Relaxed structures: Pd7Ag2

The outermost plane of Ag on both faces of a (10-11) film of Pd7Ag2 was replaced by Li, Cd or Au. The film has 27 atoms in its cell. They relaxed, at the in-plane lattice that an earlier step gave it.

A (10-11) film of Pd7Ag2, about 11 Å thick ({311} on the underlying cubic axes), relaxed in PBEsol:
27
Lattice="4.776 0 0 -2.388 7.9744 0 0 0 22.4441" pbc="T T F"
Ag -0.018 1.402 6.469
Pd -0.872 4.128 6.646
Pd -1.599 6.711 6.683
Pd 2.359 2.112 7.612
Pd 1.543 4.805 7.633
Pd 0.766 7.463 7.684
Pd 0.8 0.21 8.886
Ag -0.009 2.834 8.85
Pd -0.779 5.532 8.937
Pd 3.17 0.91 10.046
Ag 2.375 3.569 10.019
Pd 1.594 6.251 10.043
Pd 0.783 1.621 11.227
Pd 0 4.291 11.222
Pd -0.783 6.961 11.217
Pd 3.182 2.33 12.401
Ag 2.401 5.012 12.425
Pd 1.606 7.672 12.398
Pd 0.779 3.05 13.507
Pd 1.588 0.398 13.559
Ag 0.009 5.748 13.594
Pd 4.01 1.119 14.76
Pd 3.233 3.777 14.811
Pd 2.417 6.47 14.832
Pd 1.599 1.871 15.761
Pd 0.872 4.454 15.799
Ag 0.018 7.18 15.975

A (10-11) film of Pd7Ag2, about 11 Å thick ({311} on the underlying cubic axes), with Li for the outermost Ag, relaxed in PBEsol:
27
Lattice="4.776 0 0 -2.388 7.9744 0 0 0 22.5044" pbc="T T F"
Li -0.013 1.37 6.547
Pd -0.919 4.129 6.711
Pd -1.612 6.695 6.752
Pd 2.375 2.097 7.672
Pd 1.509 4.802 7.664
Pd 0.766 7.481 7.72
Pd 0.794 0.221 8.895
Ag -0.006 2.816 8.861
Pd -0.781 5.529 8.989
Ag 2.373 3.569 10.048
Pd 3.168 0.908 10.075
Pd 1.593 6.256 10.072
Pd 0.781 1.618 11.25
Pd 0 4.291 11.252
Pd -0.781 6.963 11.255
Pd 3.183 2.326 12.432
Pd 1.608 7.674 12.429
Ag 2.403 5.013 12.456
Pd 0.781 3.053 13.515
Pd 1.594 0.387 13.609
Ag 0.006 5.766 13.643
Pd 4.01 1.101 14.784
Pd 3.267 3.78 14.841
Pd 2.401 6.485 14.833
Pd 1.612 1.887 15.752
Pd 0.919 4.453 15.793
Li 0.013 7.212 15.958

A (10-11) film of Pd7Ag2, about 11 Å thick ({311} on the underlying cubic axes), with Cd for the outermost Ag, relaxed in PBEsol:
27
Lattice="4.776 0 0 -2.388 7.9744 0 0 0 22.5044" pbc="T T F"
Cd -0.025 1.395 6.47
Pd -0.851 4.112 6.662
Pd -1.595 6.71 6.692
Pd 2.352 2.108 7.629
Pd 1.56 4.802 7.661
Pd 0.769 7.455 7.702
Pd 0.803 0.205 8.906
Ag -0.007 2.844 8.889
Pd -0.774 5.534 8.96
Ag 2.378 3.572 10.05
Pd 3.171 0.912 10.071
Pd 1.591 6.255 10.07
Pd 0.785 1.617 11.251
Pd 0 4.291 11.252
Pd -0.785 6.964 11.254
Pd 3.185 2.327 12.434
Pd 1.605 7.67 12.433
Ag 2.398 5.01 12.455
Pd 0.774 3.048 13.544
Pd 1.585 0.402 13.599
Ag 0.007 5.737 13.615
Pd 4.007 1.127 14.802
Pd 3.216 3.78 14.844
Pd 2.423 6.474 14.876
Pd 1.595 1.872 15.812
Pd 0.851 4.47 15.843
Cd 0.025 7.187 16.035

A (10-11) film of Pd7Ag2, about 11 Å thick ({311} on the underlying cubic axes), with Au for the outermost Ag, relaxed in PBEsol:
27
Lattice="4.776 0 0 -2.388 7.9744 0 0 0 22.5044" pbc="T T F"
Au -0.033 1.397 6.548
Pd -0.843 4.114 6.661
Pd -1.596 6.731 6.69
Pd 2.338 2.12 7.606
Pd 1.56 4.81 7.663
Pd 0.766 7.457 7.707
Pd 0.803 0.204 8.93
Ag -0.012 2.846 8.897
Pd -0.779 5.537 8.95
Ag 2.376 3.57 10.048
Pd 3.169 0.913 10.078
Pd 1.592 6.249 10.073
Pd -0.784 6.958 11.243
Pd 0.784 1.624 11.262
Pd 0 4.291 11.252
Pd 3.184 2.333 12.432
Pd 1.607 7.669 12.427
Ag 2.4 5.012 12.457
Pd 1.585 0.403 13.574
Pd 0.779 3.045 13.555
Ag 0.012 5.736 13.607
Pd 4.01 1.125 14.798
Pd 3.216 3.771 14.842
Pd 2.438 6.462 14.898
Pd 1.596 1.851 15.814
Pd 0.843 4.468 15.843
Au 0.033 7.185 15.956
